Relaxed structures: Sr2AuSb

The crystal structure of Sr2AuSb was changed from Fm-3m to P4/mmm or Amm2. The composition was held, and the atoms and the lattice relaxed within each structure's symmetry.

Sr2AuSb (Fm-3m), relaxed in AM05 (VASP):
{"group": "Fm-3m", "cell": {"a": 7.801}, "sites": [["Au", "4a", 0, 0, 0], ["Sb", "4b", 0, 0, 0.5], ["Sr", "8c", 0.25, 0.25, 0.25]]}

Sr2AuSb (Fm-3m), relaxed in GAM (VASP):
{"group": "Fm-3m", "cell": {"a": 8.076}, "sites": [["Au", "4a", 0, 0, 0], ["Sb", "4b", 0, 0, 0.5], ["Sr", "8c", 0.25, 0.25, 0.25]]}

Sr2AuSb (P4/mmm), relaxed in GAM (VASP):
{"group": "P4/mmm", "cell": {"a": 5.67, "c": 4.106}, "sites": [["Au", "1a", 0, 0, 0], ["Sb", "1c", 0.5, 0.5, 0], ["Sr", "2e", 0, 0.5, 0.5]]}

Sr2AuSb (P4/mmm), relaxed in TPSS (VASP):
{"group": "P4/mmm", "cell": {"a": 5.551, "c": 3.992}, "sites": [["Au", "1a", 0, 0, 0], ["Sb", "1c", 0.5, 0.5, 0], ["Sr", "2e", 0, 0.5, 0.5]]}

Sr2AuSb (Amm2), relaxed in AM05 (VASP):
{"group": "Amm2", "cell": {"a": 4.678, "b": 4.472, "c": 11.922}, "sites": [["Au", "2a", 0, 0, 0.7221], ["Sb", "2b", 0.5, 0, 0.5634], ["Sr", "2a", 0, 0, 0.999], ["Sr", "2b", 0.5, 0, 0.2779]]}

Sr2AuSb (Amm2), relaxed in GAM (VASP) (doubtful: it relaxed to a cell whose proportions differ from the given one's by over 8%):
{"group": "Amm2", "cell": {"a": 5.194, "b": 4.36, "c": 12.38}, "sites": [["Au", "2a", 0, 0, 0.744], ["Sb", "2b", 0.5, 0, 0.5403], ["Sr", "2a", 0, 0, 0.0121], ["Sr", "2b", 0.5, 0, 0.2661]]}

Sr2AuSb (Amm2), relaxed in TPSS (VASP):
{"group": "Amm2", "cell": {"a": 4.773, "b": 4.488, "c": 12.065}, "sites": [["Au", "2a", 0, 0, 0.7257], ["Sb", "2b", 0.5, 0, 0.5604], ["Sr", "2a", 0, 0, 0.0001], ["Sr", "2b", 0.5, 0, 0.2764]]}
